Relaxed structures from a DFT study of interstitial W in InSb (F-43m)

They can include metastable forms and reference structures, such as a clean host or a free molecule. Learned potentials proposed many of the starting structures, and made any amorphous part.

A periodic cell (In27Sb27W, charge +4, net moment 2 μB), relaxed in r2SCAN+rVV10:
55
Lattice="9.7811 0 -9.7811 0 9.7811 -9.7811 9.7811 9.7811 0" pbc="T T T"
Sb 11.49 11.466 -17.864
Sb 14.69 14.674 -17.912
Sb 17.916 17.931 -17.925
In 9.765 6.548 -16.284
In 16.273 13.042 -16.273
Sb 14.747 11.237 -14.748
Sb 17.888 14.685 -14.681
Sb 14.649 17.957 -14.682
Sb 11.408 8.1 -14.65
Sb 8.196 11.464 -14.579
Sb 11.629 14.64 -14.443
In 9.746 9.683 -13.06
In 9.761 3.324 -13.029
In 6.569 6.55 -13.003
In 13.023 12.557 -13.04
W 13.034 16.519 -13.028
Sb 14.43 14.625 -11.632
Sb 17.865 11.456 -11.482
Sb 11.395 4.899 -11.399
Sb 14.655 8.099 -11.419
Sb 8.11 8.169 -11.351
Sb 4.924 11.469 -11.358
Sb 8.171 14.676 -11.379
Sb 11.401 17.956 -11.389
Sb 11.314 11.237 -11.314
In 13.035 3.317 -9.779
In 9.779 6.518 -9.791
In 16.294 6.541 -9.783
In 13.065 9.678 -9.754
In 9.793 13.039 -9.78
In 6.535 3.277 -9.73
In 3.29 6.533 -9.684
In 6.536 9.843 -9.742
In 9.64 0.254 -9.621
Sb 4.939 8.167 -8.157
Sb 14.565 11.458 -8.187
Sb 11.374 14.683 -8.156
Sb 8.141 4.944 -8.142
Sb 11.346 8.164 -8.127
Sb 8.145 11.478 -8.132
In 6.65 0.254 -6.646
In 13.009 6.536 -6.605
In 3.237 3.32 -6.498
In 9.756 3.296 -6.53
In 6.501 6.513 -6.493
In 3.221 9.68 -6.53
In 9.759 9.835 -6.528
Sb 4.887 4.893 -4.884
Sb 8.172 8.158 -4.933
Sb 11.354 11.472 -4.91
In 3.252 6.479 -3.253
In 9.708 6.546 -3.267
In 3.253 0.203 -3.246
In 6.513 3.317 -3.243
In 6.54 9.678 -3.227

A periodic cell (In27Sb27W, charge +2), relaxed in r2SCAN+rVV10:
55
Lattice="9.7811 0 -9.7811 0 9.7811 -9.7811 9.7811 9.7811 0" pbc="T T T"
Sb 11.48 11.51 -17.856
Sb 14.681 14.704 -17.856
Sb 17.933 18.012 -17.935
In 16.247 13.003 -16.246
In 9.884 13.207 -16.205
Sb 14.791 11.07 -14.785
Sb 11.376 8.068 -14.692
Sb 17.847 14.705 -14.67
Sb 14.716 17.963 -14.746
Sb 8.23 11.511 -14.604
Sb 11.823 14.582 -14.267
In 9.767 3.329 -13.068
In 9.682 9.636 -13.097
In 13.036 12.305 -13.051
In 6.465 6.55 -12.964
W 13.041 16.64 -13.046
Sb 14.261 14.576 -11.83
Sb 17.863 11.502 -11.474
Sb 11.411 4.896 -11.408
Sb 14.701 8.068 -11.382
Sb 4.921 11.457 -11.377
Sb 8.238 14.698 -11.418
Sb 11.335 17.95 -11.37
Sb 8.096 8.117 -11.35
Sb 11.3 11.075 -11.294
In 16.209 13.192 -9.869
In 13.075 3.327 -9.766
In 3.35 6.549 -9.832
In 9.768 6.478 -9.773
In 9.847 13.011 -9.833
In 9.689 0.297 -9.669
In 13.106 9.631 -9.684
In 6.551 9.84 -9.748
In 6.58 16.286 -9.741
Sb 8.149 4.856 -8.152
Sb 4.945 8.127 -8.194
Sb 14.602 11.504 -8.219
Sb 11.417 14.713 -8.232
Sb 11.348 8.117 -8.105
Sb 8.161 11.503 -8.147
In 6.634 0.302 -6.622
In 3.188 9.636 -6.606
In 9.729 16.29 -6.566
In 3.228 3.329 -6.53
In 6.526 6.479 -6.534
In 12.964 6.537 -6.487
In 9.765 9.838 -6.537
Sb 8.195 8.118 -4.956
Sb 4.892 4.895 -4.89
Sb 11.389 11.456 -4.908
In 9.824 6.534 -3.357
In 3.262 6.51 -3.259
In 3.267 0.122 -3.247
In 6.534 3.322 -3.23
In 6.62 9.632 -3.193

A periodic cell (In27Sb27W, charge +2, net moment 2 μB), relaxed in r2SCAN+rVV10:
55
Lattice="9.7811 0 -9.7811 0 9.7811 -9.7811 9.7811 9.7811 0" pbc="T T T"
In 16.283 16.309 -19.516
Sb 11.459 11.462 -17.894
Sb 14.651 14.653 -17.908
Sb 17.913 17.962 -17.918
In 16.276 13.028 -16.29
Sb 11.398 8.114 -14.678
Sb 14.737 11.242 -14.743
Sb 17.929 14.672 -14.723
Sb 14.701 17.929 -14.689
Sb 8.239 11.513 -14.623
Sb 11.634 14.711 -14.403
In 9.73 9.704 -13.074
In 9.751 3.306 -13.024
In 6.585 6.494 -13.032
In 13.035 6.517 -13.033
In 13.033 12.623 -13.047
W 13.041 16.556 -12.975
Sb 14.467 14.651 -11.65
Sb 11.396 4.907 -11.408
Sb 8.115 8.144 -11.38
Sb 14.666 8.117 -11.391
Sb 4.911 11.433 -11.402
Sb 17.818 11.521 -11.427
Sb 8.136 14.665 -11.355
Sb 11.29 17.963 -11.368
Sb 11.337 11.244 -11.339
In 13.036 3.284 -9.806
In 9.754 6.501 -9.777
In 3.244 6.597 -9.762
In 6.53 9.816 -9.766
In 9.802 13.031 -9.785
In 9.635 0.247 -9.668
In 6.418 3.37 -9.729
In 13.059 9.699 -9.723
Sb 4.933 8.143 -8.168
Sb 11.43 14.671 -8.188
Sb 8.15 4.89 -8.129
Sb 11.346 8.139 -8.126
Sb 8.15 11.448 -8.145
Sb 14.596 11.438 -8.139
In 6.635 0.22 -6.562
In 13.045 6.568 -6.569
In 3.225 9.698 -6.565
In 9.792 16.309 -6.566
In 3.23 3.29 -6.479
In 9.878 3.387 -6.49
In 6.52 6.502 -6.509
In 9.763 9.814 -6.513
Sb 4.882 4.901 -4.88
Sb 8.16 8.148 -4.911
Sb 11.365 11.435 -4.871
In 6.52 3.299 -3.255
In 3.242 0.092 -3.236
In 9.691 6.508 -3.248
In 6.558 9.711 -3.208

A periodic cell (In27Sb27W, charge +2, net moment 4 μB), relaxed in r2SCAN+rVV10 with forces of up to 0.12 eV/Å left:
55
Lattice="9.7811 0 -9.7811 0 9.7811 -9.7811 9.7811 9.7811 0" pbc="T T T"
In 13.019 13.101 -19.461
In 16.35 16.307 -19.466
Sb 11.416 11.383 -17.93
Sb 17.893 18.04 -17.901
Sb 14.728 14.631 -17.732
In 19.454 16.304 -16.354
In 9.898 13.108 -16.32
In 13.213 16.542 -16.149
Sb 11.36 8.069 -14.689
Sb 14.669 11.279 -14.677
W 14.638 14.265 -14.73
Sb 17.711 14.652 -14.733
Sb 14.686 18.381 -14.654
Sb 8.24 11.564 -14.633
Sb 11.635 14.639 -14.622
In 16.145 16.509 -13.18
In 9.705 9.708 -13.123
In 13.018 6.505 -13.027
In 19.439 13.107 -13.034
In 9.897 16.309 -12.993
In 12.916 12.737 -12.889
Sb 14.616 14.643 -11.608
Sb 11.394 4.874 -11.411
Sb 8.122 8.089 -11.439
Sb 14.681 8.067 -11.374
Sb 17.916 11.389 -11.421
Sb 8.203 14.699 -11.37
Sb 11.454 18.034 -11.434
Sb 11.312 11.182 -11.311
Sb 4.932 11.557 -11.329
In 6.435 9.703 -9.855
In 16.316 13.101 -9.878
In 12.996 16.294 -9.869
In 9.775 0.01 -9.786
In 9.78 6.491 -9.783
In 9.785 13.009 -9.783
In 13.125 9.703 -9.704
Sb 8.258 11.178 -8.26
Sb 8.162 4.878 -8.157
Sb 4.88 8.066 -8.189
Sb 14.628 11.552 -8.226
Sb 11.363 14.691 -8.188
Sb 11.446 8.075 -8.126
In 6.675 12.728 -6.661
In 6.6 0.305 -6.587
In 3.209 9.679 -6.571
In 3.238 3.348 -6.528
In 6.542 6.504 -6.53
In 9.865 9.699 -6.446
Sb 4.889 4.921 -4.888
Sb 8.202 8.068 -4.879
Sb 11.321 11.551 -4.925
In 3.185 0.301 -3.182
In 6.544 3.355 -3.239
In 6.569 9.681 -3.216

A periodic cell (In27Sb27W), relaxed in r2SCAN+rVV10 with forces of up to 0.14 eV/Å left:
55
Lattice="9.7811 0 -9.7811 0 9.7811 -9.7811 9.7811 9.7811 0" pbc="T T T"
Sb 14.799 14.536 -18.158
Sb 11.323 11.445 -17.897
Sb 17.84 18.052 -17.904
In 9.839 6.759 -16.346
In 6.392 9.796 -16.143
Sb 18.25 14.566 -14.865
Sb 14.701 11.44 -14.731
Sb 11.625 14.804 -14.749
Sb 11.495 8.276 -14.644
Sb 8.107 11.46 -14.592
Sb 14.744 17.492 -14.543
In 7.077 6.423 -13.123
In 13.234 13.148 -13.062
In 13.07 6.576 -13.027
In 9.881 9.933 -13.014
In 16.315 9.908 -12.997
In 6.482 13.055 -12.91
W 12.747 16.419 -12.77
In 9.997 16.717 -12.802
Sb 4.712 11.222 -11.614
Sb 14.825 15.018 -11.562
Sb 11.472 4.931 -11.377
Sb 14.687 8.235 -11.399
Sb 8.275 8.261 -11.379
Sb 11.457 11.621 -11.352
Sb 8.266 14.761 -11.427
Sb 17.892 11.556 -11.349
In 11.708 14.961 -10.713
Sb 2.449 8.178 -10.539
In 6.228 9.567 -9.874
In 3.23 12.884 -9.855
In 13.056 9.883 -9.78
In 6.476 3.444 -9.702
In 9.847 6.573 -9.749
In 9.483 12.875 -9.623
Sb 4.611 7.865 -8.303
Sb 7.876 11.14 -8.178
Sb 8.162 5.04 -8.081
Sb 11.469 8.226 -8.133
Sb 14.678 11.479 -8.103
Sb 11.199 14.529 -8.026
In 13.197 6.429 -6.819
In 3.324 9.793 -6.652
In 3.319 3.333 -6.458
In 6.5 6.692 -6.481
In 9.749 9.816 -6.522
In 6.58 13.058 -6.543
In 9.725 3.347 -6.448
Sb 11.419 11.411 -4.914
Sb 4.951 4.956 -4.835
Sb 8.191 8.234 -4.772
In 12.749 9.439 -3.47
In 0.095 3.248 -3.19
In 9.793 9.745 -0.111
In 6.589 6.569 -0.049

A periodic cell (In27Sb27W, net moment 2 μB), relaxed in r2SCAN+rVV10 with forces of up to 0.16 eV/Å left:
55
Lattice="9.7811 0 -9.7811 0 9.7811 -9.7811 9.7811 9.7811 0" pbc="T T T"
Sb 14.804 14.503 -18.186
Sb 11.338 11.476 -17.866
Sb 17.811 17.987 -17.86
In 9.831 6.698 -16.313
Sb 18.174 14.568 -14.817
Sb 11.668 14.844 -14.814
Sb 11.492 8.266 -14.662
Sb 14.694 11.442 -14.701
Sb 14.685 17.588 -14.657
Sb 8.152 11.476 -14.628
In 6.96 6.485 -13.152
In 13.207 13.194 -13.07
In 12.984 19.324 -13.057
In 9.89 9.925 -13.024
In 16.333 9.86 -13.029
In 6.531 13.098 -12.983
In 9.966 16.59 -12.777
W 12.71 16.377 -12.727
Sb 4.867 11.308 -11.546
Sb 14.844 15.009 -11.521
Sb 11.454 4.907 -11.414
Sb 14.676 8.223 -11.427
Sb 8.248 8.268 -11.415
Sb 17.878 11.529 -11.366
Sb 11.465 11.622 -11.391
Sb 8.241 14.74 -11.404
Sb 2.269 8.379 -10.58
In 11.83 15.114 -10.523
In 3.217 12.888 -9.877
In 9.811 6.556 -9.806
In 6.279 9.567 -9.818
In 13.047 9.885 -9.823
In 6.493 3.428 -9.705
In 19.462 9.813 -9.747
In 9.52 12.864 -9.657
Sb 4.546 7.893 -8.363
Sb 11.451 8.21 -8.208
Sb 8.142 5.058 -8.09
Sb 7.958 11.126 -8.149
Sb 14.678 11.46 -8.128
Sb 11.189 14.444 -7.952
In 13.219 6.445 -6.915
In 3.344 9.799 -6.639
In 6.573 13.02 -6.557
In 6.434 6.743 -6.544
In 9.78 9.731 -6.489
In 6.413 0.039 -6.374
In 3.315 3.232 -6.402
In 9.751 3.407 -6.448
Sb 4.944 4.952 -4.88
Sb 8.197 8.144 -4.773
Sb 11.453 11.291 -4.848
In 3.284 6.555 -3.27
In 0.093 3.206 -3.223
In 6.559 6.569 -0.069

A periodic cell (In27Sb27W, net moment 4 μB), relaxed in r2SCAN+rVV10 with forces of up to 0.16 eV/Å left:
55
Lattice="9.7811 0 -9.7811 0 9.7811 -9.7811 9.7811 9.7811 0" pbc="T T T"
Sb 14.842 14.556 -18.13
Sb 11.416 11.558 -17.776
Sb 17.783 17.958 -17.781
In 9.811 13.237 -16.103
Sb 14.819 11.243 -14.796
Sb 18.089 14.564 -14.798
Sb 11.414 8.141 -14.676
Sb 8.142 11.43 -14.653
Sb 11.808 14.746 -14.662
Sb 14.551 17.663 -14.568
In 6.769 6.433 -13.156
In 13.188 12.797 -13.157
In 9.78 9.783 -13.054
In 6.5 13.023 -13.02
In 9.857 16.362 -12.96
In 12.923 19.469 -12.922
W 12.662 16.492 -12.707
Sb 14.613 14.764 -11.696
Sb 11.454 11.395 -11.459
Sb 8.205 14.661 -11.472
Sb 11.42 4.884 -11.42
Sb 8.175 8.135 -11.425
Sb 14.681 8.144 -11.414
Sb 4.869 11.337 -11.443
Sb 17.785 11.55 -11.403
Sb 11.057 18.253 -11.116
In 6.353 3.442 -9.774
In 9.776 6.499 -9.78
In 6.513 9.744 -9.799
In 13.055 9.789 -9.785
In 9.827 13.039 -9.835
In 12.895 16.418 -9.846
In 9.444 0.369 -9.419
Sb 4.873 8.1 -8.205
Sb 11.432 8.131 -8.186
Sb 8.231 11.34 -8.223
Sb 11.442 14.671 -8.203
Sb 8.149 4.892 -8.13
Sb 14.646 11.43 -8.135
In 13.202 6.429 -6.833
In 0.055 6.543 -6.598
In 3.247 9.721 -6.578
In 6.603 12.972 -6.598
In 6.516 6.53 -6.528
In 9.81 9.734 -6.511
In 13.014 13.038 -6.505
In 6.332 0.017 -6.327
Sb 4.895 4.879 -4.896
Sb 8.203 8.088 -4.884
Sb 11.442 11.341 -4.873
In 3.279 6.51 -3.272
In 0.048 3.2 -3.241
In 6.601 9.708 -3.24
In 6.633 6.55 -0.083
In 3.246 3.203 -0.047

A periodic cell (In27Sb27W, charge -2), relaxed in r2SCAN+rVV10 with forces of up to 0.13 eV/Å left:
55
Lattice="9.7811 0 -9.7811 0 9.7811 -9.7811 9.7811 9.7811 0" pbc="T T T"
In 16.322 16.313 -19.447
Sb 11.38 11.477 -17.854
Sb 14.693 14.648 -17.866
Sb 17.843 18.033 -17.794
In 9.839 6.651 -16.305
In 13.233 16.32 -16.066
Sb 14.858 11.076 -14.848
Sb 18.225 14.503 -14.81
Sb 11.498 8.204 -14.639
Sb 8.206 11.526 -14.563
Sb 11.72 14.549 -14.476
Sb 14.89 17.832 -14.229
In 13.299 12.642 -13.155
In 7.107 6.408 -13.084
In 13.094 6.535 -12.994
In 9.877 9.86 -12.995
In 9.856 3.251 -12.852
W 12.714 16.655 -12.886
In 6.495 13.035 -12.85
In 9.984 16.568 -12.806
Sb 14.662 14.851 -12.01
Sb 4.562 11.265 -11.757
Sb 8.191 14.826 -11.406
Sb 11.506 4.92 -11.284
Sb 8.306 8.216 -11.306
Sb 14.699 8.178 -11.317
Sb 11.509 11.431 -11.298
Sb 17.866 11.503 -11.292
Sb 2.474 8.799 -10.825
In 12.257 15.691 -10.394
In 6.164 9.655 -10.025
In 16.092 13.323 -9.909
In 3.367 12.91 -9.775
In 9.64 12.986 -9.797
In 9.777 19.539 -9.773
In 9.876 6.549 -9.624
In 13.063 9.772 -9.623
Sb 4.558 7.823 -8.525
Sb 7.899 11.266 -8.397
Sb 8.094 4.956 -8.119
Sb 14.727 11.509 -8.12
Sb 11.27 14.579 -8.098
Sb 11.499 8.15 -7.927
In 3.3 9.632 -6.748
In 6.412 6.721 -6.626
In 9.573 9.862 -6.624
In 3.369 3.383 -6.499
In 6.583 12.96 -6.544
In 9.808 3.439 -6.438
In 6.425 0.122 -6.306
Sb 11.239 11.613 -5.077
Sb 5.001 4.968 -4.841
Sb 8.199 8.09 -4.848
In 11.961 9.167 -4.162
In 6.657 9.726 -3.176

A periodic cell (In27Sb27W, charge -2, net moment 2 μB), relaxed in r2SCAN+rVV10:
55
Lattice="9.7811 0 -9.7811 0 9.7811 -9.7811 9.7811 9.7811 0" pbc="T T T"
Sb 14.793 14.474 -18.205
Sb 11.36 11.445 -17.83
Sb 17.745 18.059 -17.812
In 13.264 16.143 -16.578
In 9.779 6.717 -16.324
In 9.88 13.21 -16.133
In 6.317 9.839 -16.026
Sb 18.17 14.511 -14.883
Sb 14.762 11.29 -14.794
Sb 11.463 8.244 -14.647
Sb 8.157 11.512 -14.603
Sb 11.757 14.811 -14.635
Sb 14.714 17.523 -14.562
In 6.977 6.37 -13.176
In 13.309 13.01 -13.118
In 9.836 3.262 -12.976
In 13.072 6.56 -13.028
In 9.854 9.912 -12.996
In 16.365 9.855 -12.991
In 6.498 13.048 -12.885
In 10.029 16.719 -12.835
W 12.742 16.666 -12.682
Sb 4.712 11.187 -11.676
Sb 14.761 14.938 -11.624
Sb 8.251 14.815 -11.468
Sb 11.47 4.904 -11.369
Sb 8.233 8.184 -11.427
Sb 14.682 8.228 -11.382
Sb 11.483 11.587 -11.39
Sb 17.884 11.553 -11.32
In 11.856 15.346 -10.501
Sb 2.36 8.493 -10.425
In 6.187 9.495 -9.916
In 3.234 12.806 -9.891
In 13.038 9.881 -9.755
In 6.453 3.509 -9.742
In 9.833 6.567 -9.741
In 19.489 9.782 -9.746
In 9.537 12.918 -9.75
Sb 4.606 7.758 -8.34
Sb 7.944 11.107 -8.326
Sb 11.503 8.171 -8.11
Sb 14.701 11.501 -8.114
Sb 8.206 4.987 -8.049
Sb 11.144 14.508 -8.001
In 3.353 9.68 -6.681
In 9.748 9.809 -6.558
In 6.588 12.935 -6.637
In 3.339 3.378 -6.486
In 6.529 6.713 -6.522
Sb 11.377 11.5 -4.978
Sb 4.989 4.968 -4.84
Sb 8.219 8.209 -4.79
In 12.583 9.53 -3.483
In 6.584 6.56 -0.03

A periodic cell (In27Sb27W, charge -3, net moment 1 μB), relaxed in r2SCAN+rVV10 with forces of up to 0.14 eV/Å left:
55
Lattice="9.7811 0 -9.7811 0 9.7811 -9.7811 9.7811 9.7811 0" pbc="T T T"
In 16.253 16.287 -19.412
Sb 11.296 11.284 -18.09
Sb 17.85 18.036 -17.887
Sb 14.581 14.706 -17.781
In 9.78 6.665 -16.32
In 16.088 19.465 -16.149
In 13.299 16.397 -15.786
Sb 14.731 11.185 -14.834
Sb 18.161 14.559 -14.775
Sb 11.478 8.199 -14.655
Sb 8.17 11.429 -14.722
Sb 11.426 14.569 -14.521
Sb 14.904 18.292 -13.8
In 13.159 12.817 -13.18
In 7.029 6.52 -13.098
In 13.074 6.55 -12.984
In 16.38 9.837 -12.986
In 9.845 9.887 -13.036
In 6.6 12.994 -12.967
W 12.756 16.701 -12.887
In 9.82 3.288 -12.848
In 9.978 16.548 -12.693
Sb 14.687 14.853 -11.92
Sb 4.731 11.212 -11.752
Sb 8.13 14.786 -11.37
Sb 11.54 4.895 -11.268
Sb 8.406 8.193 -11.266
Sb 14.699 8.202 -11.334
Sb 17.943 11.445 -11.259
Sb 11.478 11.454 -11.322
Sb 2.791 8.825 -10.966
In 12.168 15.721 -10.419
In 9.847 19.101 -10.112
In 6.287 9.598 -9.942
In 16.175 13.292 -9.908
In 3.402 12.846 -9.766
In 9.644 12.991 -9.774
In 9.972 6.548 -9.566
In 13.056 9.805 -9.649
Sb 4.639 7.783 -8.45
Sb 7.899 11.317 -8.337
Sb 14.766 11.504 -8.151
Sb 8.136 4.961 -8.114
Sb 11.27 14.6 -8.081
Sb 11.589 8.168 -7.862
In 3.27 9.646 -6.781
In 9.848 3.25 -6.614
In 9.596 9.859 -6.643
In 3.402 3.369 -6.535
In 6.48 6.693 -6.54
In 6.526 13.019 -6.526
Sb 11.232 11.651 -5.083
Sb 4.986 4.956 -4.817
Sb 8.213 8.15 -4.793
In 11.818 9.122 -4.235

A periodic cell (In27Sb27W, charge -1, net moment 1 μB), relaxed in r2SCAN+rVV10 with forces of up to 0.23 eV/Å left:
55
Lattice="9.7811 0 -9.7811 0 9.7811 -9.7811 9.7811 9.7811 0" pbc="T T T"
Sb 14.782 14.554 -18.094
Sb 11.375 11.449 -17.852
Sb 17.811 18.058 -17.862
In 13.218 16.224 -16.474
In 9.814 6.713 -16.347
In 9.799 13.152 -16.186
Sb 18.193 14.552 -14.871
Sb 14.76 11.276 -14.779
Sb 11.481 8.233 -14.654
Sb 11.735 14.706 -14.658
Sb 8.148 11.484 -14.576
Sb 14.755 17.627 -14.528
In 6.984 6.403 -13.158
In 13.288 12.947 -13.097
In 9.852 3.291 -12.968
In 13.071 6.559 -13.02
In 16.356 9.847 -12.964
In 9.861 9.87 -13
In 6.501 13.065 -12.886
W 12.711 16.569 -12.794
Sb 4.718 11.237 -11.625
Sb 14.769 14.911 -11.65
Sb 8.262 14.822 -11.463
Sb 8.238 8.193 -11.39
Sb 14.681 8.213 -11.371
Sb 11.457 11.555 -11.37
Sb 11.48 4.921 -11.349
Sb 17.891 11.563 -11.338
In 11.827 15.188 -10.638
Sb 2.333 8.353 -10.498
In 6.211 9.546 -9.89
In 19.53 9.807 -9.804
In 3.269 12.884 -9.836
In 6.579 16.34 -9.797
In 6.456 3.489 -9.745
In 9.848 6.57 -9.723
In 13.039 9.858 -9.749
In 9.532 12.934 -9.716
Sb 4.617 7.783 -8.372
Sb 7.926 11.162 -8.284
Sb 8.177 5 -8.063
Sb 11.478 8.195 -8.083
Sb 14.681 11.504 -8.127
Sb 11.204 14.528 -8.041
In 3.35 9.682 -6.689
In 9.734 9.846 -6.55
In 6.586 12.975 -6.577
In 3.327 3.354 -6.468
In 6.487 6.699 -6.522
In 6.396 0.083 -6.35
Sb 11.379 11.484 -4.942
Sb 4.973 4.958 -4.836
Sb 8.183 8.23 -4.821
In 12.61 9.519 -3.435
In 10 6.94 -3.128

A periodic cell (In27Sb27W, charge -1, net moment 3 μB), relaxed in r2SCAN+rVV10 with forces of up to 0.14 eV/Å left:
55
Lattice="9.7811 0 -9.7811 0 9.7811 -9.7811 9.7811 9.7811 0" pbc="T T T"
Sb 14.786 14.5 -18.139
Sb 11.365 11.468 -17.819
Sb 17.774 18.018 -17.817
In 13.19 16.161 -16.576
In 9.787 6.695 -16.292
In 9.835 13.217 -16.169
Sb 14.778 11.264 -14.782
Sb 18.133 14.547 -14.827
Sb 11.473 8.244 -14.649
Sb 8.167 11.501 -14.62
Sb 11.719 14.773 -14.645
Sb 14.675 17.643 -14.646
In 6.878 6.433 -13.169
In 13.293 12.974 -13.149
In 13.061 6.543 -13.035
In 9.859 9.902 -13.005
In 6.55 13.116 -12.962
In 9.968 16.609 -12.813
W 12.685 16.678 -12.695
Sb 14.729 14.891 -11.641
Sb 4.883 11.331 -11.538
Sb 11.447 4.888 -11.399
Sb 8.214 8.2 -11.438
Sb 14.675 8.214 -11.408
Sb 11.472 11.583 -11.398
Sb 8.222 14.794 -11.407
Sb 17.886 11.508 -11.34
Sb 2.354 8.588 -10.521
In 11.889 15.357 -10.488
In 3.224 12.879 -9.852
In 6.459 3.477 -9.768
In 9.8 6.544 -9.787
In 16.319 6.57 -9.797
In 6.264 9.522 -9.835
In 13.031 9.86 -9.79
In 9.697 0.028 -9.692
In 9.557 12.911 -9.721
Sb 4.57 7.795 -8.385
Sb 11.47 8.153 -8.169
Sb 7.997 11.128 -8.243
Sb 14.672 11.494 -8.154
Sb 8.167 4.993 -8.083
Sb 11.17 14.51 -7.992
In 3.351 9.693 -6.678
In 6.459 6.693 -6.559
In 6.591 12.951 -6.594
In 3.301 3.3 -6.467
In 9.77 9.729 -6.528
In 6.374 0.095 -6.343
Sb 4.944 4.947 -4.873
Sb 11.411 11.381 -4.932
Sb 8.207 8.118 -4.821
In 12.935 9.706 -3.321
In 0.061 3.212 -3.22
In 6.611 9.798 -3.233

A periodic cell (In27Sb27W, charge +1, net moment 1 μB), relaxed in r2SCAN+rVV10 with forces of up to 0.16 eV/Å left:
55
Lattice="9.7811 0 -9.7811 0 9.7811 -9.7811 9.7811 9.7811 0" pbc="T T T"
Sb 14.66 14.689 -17.866
Sb 17.935 18.013 -17.935
Sb 11.475 11.508 -17.846
In 16.249 13.011 -16.25
In 9.94 13.257 -16.172
Sb 14.789 11.085 -14.777
Sb 14.786 17.976 -14.802
Sb 11.379 8.072 -14.696
Sb 17.865 14.692 -14.665
Sb 8.257 11.522 -14.619
Sb 11.819 14.621 -14.266
In 9.768 3.303 -13.06
In 9.679 9.639 -13.092
In 6.458 6.564 -13.008
In 13.039 12.347 -13.047
W 13.036 16.691 -13.048
Sb 14.266 14.619 -11.823
Sb 17.834 11.519 -11.456
Sb 11.408 4.89 -11.404
Sb 8.093 8.104 -11.357
Sb 14.703 8.07 -11.381
Sb 4.901 11.427 -11.413
Sb 8.223 14.689 -11.422
Sb 11.307 11.086 -11.298
Sb 11.268 17.972 -11.306
In 16.148 13.254 -9.905
In 13.075 3.296 -9.778
In 9.755 6.469 -9.761
In 3.289 6.579 -9.848
In 6.538 9.834 -9.763
In 9.84 13.011 -9.829
In 9.684 0.306 -9.676
In 13.101 9.633 -9.677
In 6.575 16.277 -9.732
Sb 8.15 4.818 -8.151
Sb 4.945 8.106 -8.205
Sb 14.618 11.501 -8.228
Sb 11.428 14.691 -8.218
Sb 11.349 8.106 -8.103
Sb 8.153 11.489 -8.149
In 6.638 0.303 -6.612
In 3.208 9.635 -6.614
In 9.735 16.28 -6.572
In 3.232 3.295 -6.522
In 6.54 6.468 -6.545
In 13.006 6.568 -6.47
In 9.77 9.834 -6.531
Sb 8.2 8.105 -4.951
Sb 4.893 4.89 -4.893
Sb 11.405 11.426 -4.883
In 3.261 0.028 -3.254
In 3.261 6.506 -3.258
In 9.836 6.554 -3.312
In 6.535 3.301 -3.237
In 6.63 9.635 -3.199

A periodic cell (In27Sb27W, charge +1, net moment 3 μB), relaxed in r2SCAN+rVV10 with forces of up to 0.22 eV/Å left:
55
Lattice="9.7811 0 -9.7811 0 9.7811 -9.7811 9.7811 9.7811 0" pbc="T T T"
Sb 11.457 11.487 -17.862
Sb 14.687 14.646 -17.928
Sb 17.93 17.974 -17.937
In 19.533 16.3 -16.323
In 9.874 13.187 -16.219
Sb 14.796 17.943 -14.786
Sb 11.398 8.105 -14.682
Sb 14.737 11.25 -14.727
Sb 17.926 14.64 -14.694
Sb 8.227 11.489 -14.63
Sb 11.658 14.702 -14.438
In 6.561 6.527 -13.079
In 9.738 9.702 -13.066
W 13.015 16.652 -13.066
In 13.057 12.671 -13.026
Sb 14.447 14.725 -11.631
Sb 17.859 11.483 -11.45
Sb 11.408 4.885 -11.409
Sb 8.129 8.116 -11.387
Sb 14.688 8.101 -11.399
Sb 4.886 11.389 -11.419
Sb 8.161 14.64 -11.401
Sb 11.356 11.249 -11.346
Sb 11.284 17.936 -11.296
In 16.218 13.182 -9.855
In 9.766 6.483 -9.769
In 6.516 9.778 -9.785
In 9.792 13.008 -9.789
In 6.553 16.289 -9.76
In 9.695 0.241 -9.683
In 3.215 6.534 -9.737
In 13.073 9.692 -9.734
Sb 8.152 4.848 -8.151
Sb 4.914 8.117 -8.169
Sb 8.145 11.407 -8.157
Sb 14.628 11.48 -8.217
Sb 11.383 8.113 -8.132
Sb 11.387 14.643 -8.15
In 6.621 0.241 -6.609
In 13.088 6.547 -6.558
In 3.233 9.702 -6.561
In 3.251 3.268 -6.503
In 6.534 6.484 -6.535
In 9.782 9.786 -6.525
In 6.508 13.008 -6.515
Sb 4.891 4.888 -4.891
Sb 8.178 8.113 -4.922
Sb 11.411 11.393 -4.888
In 0.012 3.266 -3.267
In 6.506 3.262 -3.253
In 3.26 6.504 -3.258
In 13.035 9.784 -3.264
In 9.751 6.531 -3.23
In 6.573 9.692 -3.234
In 3.274 3.264 -0.017
